Relaxed structures: HfSb2

In HfSb2, every Hf atom was replaced by Ti or Ta. Each began in the structure of HfSb2, and the atoms and the lattice relaxed within its symmetry.

HfSb2 (I4/mmm), relaxed in r2SCAN (our DFT code):
{"group": "I4/mmm", "cell": {"a": 3.791, "c": 9.501}, "sites": [["Hf", "2a", 0, 0, 0], ["Sb", "4e", 0, 0, 0.341]]}

HfSb2 (I4/mmm), relaxed in PBEsol (our DFT code):
{"group": "I4/mmm", "cell": {"a": 3.753, "c": 9.435}, "sites": [["Hf", "2a", 0, 0, 0], ["Sb", "4e", 0, 0, 0.3405]]}

HfSb2 (I4/mmm), relaxed in MS1 (VASP):
{"group": "I4/mmm", "cell": {"a": 3.757, "c": 9.45}, "sites": [["Hf", "2a", 0, 0, 0], ["Sb", "4e", 0, 0, 0.3404]]}

HfSb2 (I4/mmm), relaxed in LAK (VASP):
{"group": "I4/mmm", "cell": {"a": 3.83, "c": 9.617}, "sites": [["Hf", "2a", 0, 0, 0], ["Sb", "4e", 0, 0, 0.3418]]}

HfSb2 (I4/mmm), relaxed in HSE06 (our DFT code):
{"group": "I4/mmm", "cell": {"a": 3.767, "c": 9.515}, "sites": [["Hf", "2a", 0, 0, 0], ["Sb", "4e", 0, 0, 0.3403]]}

HfSb2 (I4/mmm), relaxed in optB88-vdW (CP2K):
{"group": "I4/mmm", "cell": {"a": 3.844, "c": 9.747}, "sites": [["Hf", "2a", 0, 0, 0], ["Sb", "4e", 0, 0, 0.3433]]}

TiSb2 (I4/mmm), relaxed in r2SCAN (our DFT code):
{"group": "I4/mmm", "cell": {"a": 3.664, "c": 9.537}, "sites": [["Sb", "4e", 0, 0, 0.3464], ["Ti", "2a", 0, 0, 0]]}

TiSb2 (I4/mmm), relaxed in PBEsol (our DFT code):
{"group": "I4/mmm", "cell": {"a": 3.628, "c": 9.436}, "sites": [["Sb", "4e", 0, 0, 0.3453], ["Ti", "2a", 0, 0, 0]]}

TiSb2 (I4/mmm), relaxed in MS1 (VASP):
{"group": "I4/mmm", "cell": {"a": 3.644, "c": 9.475}, "sites": [["Sb", "4e", 0, 0, 0.3447], ["Ti", "2a", 0, 0, 0]]}

TiSb2 (I4/mmm), relaxed in HSE06 (our DFT code):
{"group": "I4/mmm", "cell": {"a": 3.639, "c": 9.451}, "sites": [["Sb", "4e", 0, 0, 0.3452], ["Ti", "2a", 0, 0, 0]]}

TiSb2 (I4/mmm), relaxed in optB88-vdW (CP2K) (doubtful: it relaxed to a cell whose proportions differ from the given one's by over 8%):
{"group": "I4/mmm", "cell": {"a": 3.635, "c": 10.829}, "sites": [["Sb", "4e", 0, 0, 0.3622], ["Ti", "2a", 0, 0, 0]]}

TaSb2 (I4/mmm), unstable to distortion according to a learned potential, relaxed in r2SCAN (our DFT code):
{"group": "I4/mmm", "cell": {"a": 3.668, "c": 9.547}, "sites": [["Sb", "4e", 0, 0, 0.3442], ["Ta", "2a", 0, 0, 0]]}

TaSb2 (I4/mmm), unstable to distortion according to a learned potential, relaxed in PBEsol (our DFT code):
{"group": "I4/mmm", "cell": {"a": 3.639, "c": 9.485}, "sites": [["Sb", "4e", 0, 0, 0.3436], ["Ta", "2a", 0, 0, 0]]}

TaSb2 (I4/mmm), unstable to distortion according to a learned potential, relaxed in MS1 (VASP):
{"group": "I4/mmm", "cell": {"a": 3.638, "c": 9.52}, "sites": [["Sb", "4e", 0, 0, 0.344], ["Ta", "2a", 0, 0, 0]]}

TaSb2 (I4/mmm), unstable to distortion according to a learned potential, relaxed in HSE06 (our DFT code):
{"group": "I4/mmm", "cell": {"a": 3.692, "c": 9.253}, "sites": [["Sb", "4e", 0, 0, 0.3393], ["Ta", "2a", 0, 0, 0]]}

TaSb2 (I4/mmm), unstable to distortion according to a learned potential, relaxed in optB88-vdW (CP2K) (doubtful: it relaxed to a cell whose proportions differ from the given one's by over 8%):
{"group": "I4/mmm", "cell": {"a": 3.611, "c": 10.918}, "sites": [["Sb", "4e", 0, 0, 0.3593], ["Ta", "2a", 0, 0, 0]]}

TaSb2 (I4/mmm), held on the lattice of HfSb2, relaxed in r2SCAN (our DFT code):
{"group": "I4/mmm", "cell": {"a": 3.791, "c": 9.501}, "sites": [["Sb", "4e", 0, 0, 0.3426], ["Ta", "2a", 0, 0, 0]]}

TaSb2 (I4/mmm), held on the lattice of HfSb2, relaxed in PBEsol (our DFT code):
{"group": "I4/mmm", "cell": {"a": 3.753, "c": 9.435}, "sites": [["Sb", "4e", 0, 0, 0.342], ["Ta", "2a", 0, 0, 0]]}

TaSb2 (I4/mmm), held on the lattice of HfSb2, relaxed in MS1 (VASP):
{"group": "I4/mmm", "cell": {"a": 3.757, "c": 9.45}, "sites": [["Sb", "4e", 0, 0, 0.342], ["Ta", "2a", 0, 0, 0]]}

TaSb2 (I4/mmm), held on the lattice of HfSb2, relaxed in LAK (VASP):
{"group": "I4/mmm", "cell": {"a": 3.83, "c": 9.617}, "sites": [["Sb", "4e", 0, 0, 0.3436], ["Ta", "2a", 0, 0, 0]]}

TaSb2 (I4/mmm), held on the lattice of HfSb2, relaxed in HSE06 (our DFT code):
{"group": "I4/mmm", "cell": {"a": 3.767, "c": 9.515}, "sites": [["Sb", "4e", 0, 0, 0.3418], ["Ta", "2a", 0, 0, 0]]}

TaSb2 (I4/mmm), held on the lattice of HfSb2, relaxed in optB88-vdW (CP2K):
{"group": "I4/mmm", "cell": {"a": 3.843, "c": 9.751}, "sites": [["Sb", "4e", 0, 0, 0.3454], ["Ta", "2a", 0, 0, 0]]}
